Relaxed structures: Hf2TiCN2

In Hf2TiCN2, a fraction x of the Ti atoms was replaced by Cr. Every composition used one cell of 12 atoms with 2 of these sites, and the atoms and the lattice relaxed.

Hf2CrCN2 (I4mm), spin-polarized, relaxed in PBEsol (VASP):
{"group": "I4mm", "cell": {"a": 3.155, "c": 13.146}, "sites": [["C", "2a", 0, 0, 0.8371], ["Cr", "2a", 0, 0, 0.9971], ["Hf", "2a", 0, 0, 0.3416], ["Hf", "2a", 0, 0, 0.6623], ["N", "2a", 0, 0, 0.1605], ["N", "2a", 0, 0, 0.5014]]}
